Relaxed structures: NiAl

In NiAl, a fraction x of the Ni atoms was replaced by Rh. Every composition used one cell of 8 atoms with 4 of these sites, and the atoms and the lattice relaxed.

Ni3RhAl4 (Im-3m), relaxed in PBEsol (VASP):
{"group": "Im-3m", "cell": {"a": 5.799}, "sites": [["Al", "8c", 0.25, 0.25, 0.25], ["Ni", "6b", 0, 0, 0.5], ["Rh", "2a", 0, 0, 0]]}

Ni3RhAl4 (Im-3m), relaxed in LAK (VASP):
{"group": "Im-3m", "cell": {"a": 5.856}, "sites": [["Al", "8c", 0.25, 0.25, 0.25], ["Ni", "6b", 0, 0, 0.5], ["Rh", "2a", 0, 0, 0]]}

NiRhAl2 (P4/mmm), relaxed in PBEsol (VASP):
{"group": "P4/mmm", "cell": {"a": 4.167, "c": 2.896}, "sites": [["Al", "2e", 0, 0.5, 0.5], ["Ni", "1c", 0.5, 0.5, 0], ["Rh", "1a", 0, 0, 0]]}
